Relaxed structures: Sc2GaAl3N6

Biaxial strain was applied to Sc2GaAl3N6 in the (100) plane. Positive strain is tensile. Indices refer to the conventional cell of the ordered crystal (Cm). The atoms and the rest of the lattice relaxed, so that the only stress is the imposed one.

Sc2GaAl3N6 (Cm), -2% biaxial strain in the (100) plane, relaxed in PBE (VASP):
{"group": "Cm", "cell": {"a": 9.572, "b": 4.242, "c": 5.894, "beta": 107.5}, "sites": [["Al", "2a", 0.337, 0.5, 0.1698], ["Al", "2a", 0.4993, 0, 0.0009], ["Al", "2a", 0.4994, 0, 0.4979], ["Ga", "2a", 0.163, 0, 0.8314], ["N", "2a", 0.1563, 0.5, 0.8406], ["N", "2a", 0.1625, 0.5, 0.322], ["N", "2a", 0.3442, 0, 0.6748], ["N", "2a", 0.3458, 0, 0.1656], ["N", "2a", 0.4953, 0.5, 0.0045], ["N", "2a", 0.4971, 0.5, 0.4932], ["Sc", "2a", 0.1686, 0, 0.3277], ["Sc", "2a", 0.3314, 0.5, 0.6718]]}

Sc2GaAl3N6 (Cm), -1% biaxial strain in the (100) plane, relaxed in PBE (VASP):
{"group": "Cm", "cell": {"a": 9.541, "b": 4.285, "c": 5.954, "beta": 107.73}, "sites": [["Al", "2a", 0.3364, 0.5, 0.169], ["Al", "2a", 0.4994, 0, 0.001], ["Al", "2a", 0.4994, 0, 0.4978], ["Ga", "2a", 0.1634, 0, 0.8319], ["N", "2a", 0.1566, 0.5, 0.8411], ["N", "2a", 0.1625, 0.5, 0.3217], ["N", "2a", 0.3441, 0, 0.6751], ["N", "2a", 0.3457, 0, 0.1653], ["N", "2a", 0.4952, 0.5, 0.0045], ["N", "2a", 0.4971, 0.5, 0.4931], ["Sc", "2a", 0.1685, 0, 0.3278], ["Sc", "2a", 0.3317, 0.5, 0.6718]]}

Sc2GaAl3N6 (Cm), +1% biaxial strain in the (100) plane, relaxed in PBE (VASP):
{"group": "Cm", "cell": {"a": 9.488, "b": 4.372, "c": 6.074, "beta": 108.15}, "sites": [["Al", "2a", 0.3352, 0.5, 0.1675], ["Al", "2a", 0.4994, 0, 0.4974], ["Al", "2a", 0.4995, 0, 0.0011], ["Ga", "2a", 0.1644, 0, 0.8333], ["N", "2a", 0.1573, 0.5, 0.8425], ["N", "2a", 0.1625, 0.5, 0.3212], ["N", "2a", 0.3438, 0, 0.6755], ["N", "2a", 0.3454, 0, 0.1646], ["N", "2a", 0.4951, 0.5, 0.0045], ["N", "2a", 0.4969, 0.5, 0.4927], ["Sc", "2a", 0.1682, 0, 0.3279], ["Sc", "2a", 0.3323, 0.5, 0.6718]]}

Sc2GaAl3N6 (Cm), +2% biaxial strain in the (100) plane, relaxed in PBE (VASP):
{"group": "Cm", "cell": {"a": 9.465, "b": 4.415, "c": 6.134, "beta": 108.32}, "sites": [["Al", "2a", 0.3345, 0.5, 0.1668], ["Al", "2a", 0.4993, 0, 0.497], ["Al", "2a", 0.4996, 0, 0.0011], ["Ga", "2a", 0.1649, 0, 0.834], ["N", "2a", 0.1577, 0.5, 0.8433], ["N", "2a", 0.1624, 0.5, 0.3211], ["N", "2a", 0.3437, 0, 0.6756], ["N", "2a", 0.3452, 0, 0.1642], ["N", "2a", 0.4951, 0.5, 0.0045], ["N", "2a", 0.4968, 0.5, 0.4925], ["Sc", "2a", 0.1679, 0, 0.3279], ["Sc", "2a", 0.3327, 0.5, 0.6719]]}

Sc2GaAl3N6 (Cm), +2% biaxial strain in the (100) plane, other dimensions held, relaxed in PBE (VASP):
{"group": "Cm", "cell": {"a": 9.531, "b": 4.415, "c": 6.134, "beta": 108.28}, "sites": [["Al", "2a", 0.3349, 0.5, 0.167], ["Al", "2a", 0.4992, 0, 0.4972], ["Al", "2a", 0.4996, 0, 0.0011], ["Ga", "2a", 0.1647, 0, 0.8337], ["N", "2a", 0.1576, 0.5, 0.843], ["N", "2a", 0.1624, 0.5, 0.3212], ["N", "2a", 0.3439, 0, 0.6755], ["N", "2a", 0.3453, 0, 0.1644], ["N", "2a", 0.495, 0.5, 0.0046], ["N", "2a", 0.4969, 0.5, 0.4926], ["Sc", "2a", 0.1677, 0, 0.3278], ["Sc", "2a", 0.3328, 0.5, 0.6718]]}
